Relaxed structures: Ir4Cu3

Hydrostatic pressure was applied to Ir4Cu3. The atoms and the lattice relaxed at each pressure.

Ir4Cu3 (R3), relaxed in optB86b-vdW (VASP):
{"group": "R3", "cell": {"a": 7.03, "c": 6.573}, "sites": [["Cu", "9b", 0.145, 0.4335, 0.9936], ["Ir", "3a", 0, 0, 0.9905], ["Ir", "9b", 0.0474, 0.8072, 0.6616]]}

Ir4Cu3 (R3), relaxed in r2SCAN+SOC (our DFT code):
{"group": "R3", "cell": {"a": 7.003, "c": 6.552}, "sites": [["Cu", "9b", 0.1453, 0.4335, 0.9935], ["Ir", "3a", 0, 0, 0.9899], ["Ir", "9b", 0.0468, 0.8069, 0.662]]}

Ir4Cu3 (R3), relaxed in HSE12 (our DFT code):
{"group": "R3", "cell": {"a": 6.975, "c": 6.562}, "sites": [["Cu", "9b", 0.1451, 0.4344, 0.9937], ["Ir", "3a", 0, 0, 0.986], ["Ir", "9b", 0.0485, 0.807, 0.6631]]}

Ir4Cu3 (R3), relaxed in optB88-vdW (SIESTA):
{"group": "R3", "cell": {"a": 7.061, "c": 6.616}, "sites": [["Cu", "9b", 0.1452, 0.4344, 0.9936], ["Ir", "3a", 0, 0, 0.9891], ["Ir", "9b", 0.0475, 0.8071, 0.6621]]}

Ir4Cu3 (R3), at 5 GPa, relaxed in r2SCAN (our DFT code):
{"group": "R3", "cell": {"a": 6.961, "c": 6.504}, "sites": [["Cu", "9b", 0.1451, 0.4338, 0.9935], ["Ir", "3a", 0, 0, 0.9913], ["Ir", "9b", 0.0475, 0.8074, 0.6615]]}

Ir4Cu3 (R3), at 5 GPa, relaxed in PBEsol (our DFT code):
{"group": "R3", "cell": {"a": 6.936, "c": 6.474}, "sites": [["Cu", "9b", 0.1448, 0.4333, 0.9936], ["Ir", "3a", 0, 0, 0.9918], ["Ir", "9b", 0.0476, 0.8077, 0.6612]]}

Ir4Cu3 (R3), at 5 GPa, relaxed in optB86b-vdW (VASP):
{"group": "R3", "cell": {"a": 6.99, "c": 6.527}, "sites": [["Cu", "9b", 0.1448, 0.4336, 0.9936], ["Ir", "3a", 0, 0, 0.9919], ["Ir", "9b", 0.0476, 0.8075, 0.6612]]}

Ir4Cu3 (R3), at 5 GPa, relaxed in SCAN+rVV10 (VASP):
{"group": "R3", "cell": {"a": 6.867, "c": 6.438}, "sites": [["Cu", "9b", 0.1462, 0.4348, 0.9932], ["Ir", "3a", 0, 0, 0.9894], ["Ir", "9b", 0.0473, 0.807, 0.6624]]}

Ir4Cu3 (R3), at 5 GPa, relaxed in HSE06 (our DFT code):
{"group": "R3", "cell": {"a": 6.947, "c": 6.518}, "sites": [["Cu", "9b", 0.1451, 0.4343, 0.9935], ["Ir", "3a", 0, 0, 0.9879], ["Ir", "9b", 0.0484, 0.8073, 0.6626]]}

Ir4Cu3 (R3), at 10 GPa, relaxed in r2SCAN (our DFT code):
{"group": "R3", "cell": {"a": 6.926, "c": 6.464}, "sites": [["Cu", "9b", 0.1449, 0.4338, 0.9935], ["Ir", "3a", 0, 0, 0.9925], ["Ir", "9b", 0.0477, 0.8076, 0.6611]]}

Ir4Cu3 (R3), at 10 GPa, relaxed in PBEsol (our DFT code):
{"group": "R3", "cell": {"a": 6.902, "c": 6.436}, "sites": [["Cu", "9b", 0.1447, 0.4334, 0.9936], ["Ir", "3a", 0, 0, 0.9929], ["Ir", "9b", 0.0478, 0.8078, 0.6609]]}

Ir4Cu3 (R3), at 10 GPa, relaxed in optB86b-vdW (VASP):
{"group": "R3", "cell": {"a": 6.953, "c": 6.486}, "sites": [["Cu", "9b", 0.1447, 0.4336, 0.9936], ["Ir", "3a", 0, 0, 0.993], ["Ir", "9b", 0.0478, 0.8076, 0.6608]]}

Ir4Cu3 (R3), at 10 GPa, relaxed in SCAN+rVV10 (VASP):
{"group": "R3", "cell": {"a": 6.836, "c": 6.4}, "sites": [["Cu", "9b", 0.1464, 0.4347, 0.993], ["Ir", "3a", 0, 0, 0.9906], ["Ir", "9b", 0.0474, 0.8073, 0.6622]]}

Ir4Cu3 (R3), at 10 GPa, relaxed in HSE06 (our DFT code):
{"group": "R3", "cell": {"a": 6.912, "c": 6.475}, "sites": [["Cu", "9b", 0.145, 0.4343, 0.9935], ["Ir", "3a", 0, 0, 0.9892], ["Ir", "9b", 0.0485, 0.8075, 0.6622]]}

Ir4Cu3 (R3), at 20 GPa, relaxed in r2SCAN (our DFT code):
{"group": "R3", "cell": {"a": 6.863, "c": 6.394}, "sites": [["Cu", "9b", 0.1447, 0.4338, 0.9935], ["Ir", "3a", 0, 0, 0.9943], ["Ir", "9b", 0.048, 0.8079, 0.6605]]}

Ir4Cu3 (R3), at 20 GPa, relaxed in PBEsol (our DFT code):
{"group": "R3", "cell": {"a": 6.84, "c": 6.369}, "sites": [["Cu", "9b", 0.1445, 0.4334, 0.9936], ["Ir", "3a", 0, 0, 0.9946], ["Ir", "9b", 0.048, 0.8081, 0.6603]]}

Ir4Cu3 (R3), at 20 GPa, relaxed in optB86b-vdW (VASP):
{"group": "R3", "cell": {"a": 6.887, "c": 6.415}, "sites": [["Cu", "9b", 0.1445, 0.4337, 0.9936], ["Ir", "3a", 0, 0, 0.9949], ["Ir", "9b", 0.048, 0.8079, 0.6602]]}

Ir4Cu3 (R3), at 20 GPa, relaxed in r2SCAN+SOC (our DFT code):
{"group": "R3", "cell": {"a": 6.864, "c": 6.397}, "sites": [["Cu", "9b", 0.1447, 0.4336, 0.9935], ["Ir", "3a", 0, 0, 0.9942], ["Ir", "9b", 0.0475, 0.8076, 0.6606]]}

Ir4Cu3 (R3), at 20 GPa, relaxed in SCAN+rVV10 (VASP):
{"group": "R3", "cell": {"a": 6.78, "c": 6.329}, "sites": [["Cu", "9b", 0.145, 0.4336, 0.993], ["Ir", "3a", 0, 0, 0.9927], ["Ir", "9b", 0.0474, 0.8075, 0.6615]]}

Ir4Cu3 (R3), at 20 GPa, relaxed in HSE06 (our DFT code):
{"group": "R3", "cell": {"a": 6.849, "c": 6.402}, "sites": [["Cu", "9b", 0.1448, 0.4344, 0.9934], ["Ir", "3a", 0, 0, 0.9913], ["Ir", "9b", 0.0487, 0.8078, 0.6616]]}

Ir4Cu3 (R3), at 20 GPa, relaxed in HSE12 (our DFT code):
{"group": "R3", "cell": {"a": 6.84, "c": 6.399}, "sites": [["Cu", "9b", 0.1447, 0.4346, 0.9935], ["Ir", "3a", 0, 0, 0.991], ["Ir", "9b", 0.0489, 0.8077, 0.6616]]}

Ir4Cu3 (R3), at 20 GPa, relaxed in optB88-vdW (SIESTA):
{"group": "R3", "cell": {"a": 6.913, "c": 6.445}, "sites": [["Cu", "9b", 0.1447, 0.4342, 0.9936], ["Ir", "3a", 0, 0, 0.9939], ["Ir", "9b", 0.0481, 0.8078, 0.6605]]}
